Relaxed structures: Mg2AsI

In Mg2AsI, every As atom was replaced by P or Sb. Each began in the structure of Mg2AsI, and the atoms and the lattice relaxed within its symmetry.

Mg2PI (R3m), held on the lattice of Mg2AsI, relaxed in PBE+D3(BJ) (VASP):
{"group": "R3m", "cell": {"a": 4.405, "c": 21.883}, "sites": [["I", "3a", 0, 0, 0.6225], ["Mg", "3a", 0, 0, 0.0231], ["Mg", "3a", 0, 0, 0.4722], ["P", "3a", 0, 0, 0.1322]]}
